Relaxed structures: Ta2WVS8

One point defect at a time was put into Ta2WVS8: Ta vacancy (site 2 of 2); F interstitial. The perfect cell has 24 atoms. Its lattice was held, and the atoms relaxed.

Ta2WVS8 (Pmm2), spin-polarized, relaxed in rVV10:
{"group": "Pmm2", "cell": {"a": 3.299, "b": 12.27, "c": 5.716}, "sites": [["S", "2g", 0, 0.1267, 0.3284], ["S", "2g", 0, 0.3761, 0.6744], ["S", "2h", 0.5, 0.1289, 0.8361], ["S", "2h", 0.5, 0.3731, 0.1598], ["Ta", "1a", 0, 0, 0.6698], ["Ta", "1b", 0, 0.5, 0.3356], ["V", "1d", 0.5, 0.5, 0.8341], ["W", "1c", 0.5, 0, 0.1632]]}

A neutral Ta vacancy (site 2 of 2) in Ta2WVS8 (Pmm2), 24-atom cell, spin-polarized, relaxed in rVV10:
{"group": "Amm2", "cell": {"a": 12.27, "b": 6.599, "c": 11.431}, "sites": [["S", "4c", 0.1266, 0, 0.8337], ["S", "4c", 0.1269, 0, 0.3339], ["S", "4c", 0.3783, 0, 0.6599], ["S", "4c", 0.4143, 0, 0.1803], ["S", "8f", 0.1291, 0.25, 0.5802], ["S", "8f", 0.3684, 0.2371, 0.9253], ["Ta", "2a", 0, 0, 0.1634], ["Ta", "2a", 0, 0, 0.6631], ["Ta", "2b", 0.5, 0, 0.8396], ["V", "4e", 0.5, 0.2437, 0.5655], ["W", "4d", 0, 0.2497, 0.9166]]}

A neutral F interstitial in Ta2WVS8 (Pmm2), 24-atom cell, spin-polarized, relaxed in rVV10:
25
Lattice="-6.599 0 0 3.2995 0 5.7156 0 12.2704 0" pbc="T T T"
V -4.949 6.624 0.693
S -1.65 1.544 0.826
S -4.949 1.583 0.847
S -4.949 10.692 0.841
S -1.65 10.678 0.839
V -1.65 6.246 0.866
S -3.227 7.703 1.75
S -0.073 7.703 1.75
Ta -3.302 12.263 1.796
Ta 0.003 12.263 1.796
S -2.688 4.374 2.031
S -0.611 4.374 2.031
F -4.949 5.54 2.37
S -3.302 1.549 3.746
S 0.002 1.549 3.746
S -3.297 10.71 3.743
S -0.003 10.71 3.743
Ta -3.242 6.145 3.809
Ta -0.058 6.145 3.809
S -1.65 7.911 4.574
W -1.65 -0.001 4.687
S 1.65 7.733 4.661
W 1.65 12.253 4.679
S 1.65 4.609 4.848
S -1.65 4.751 5.056
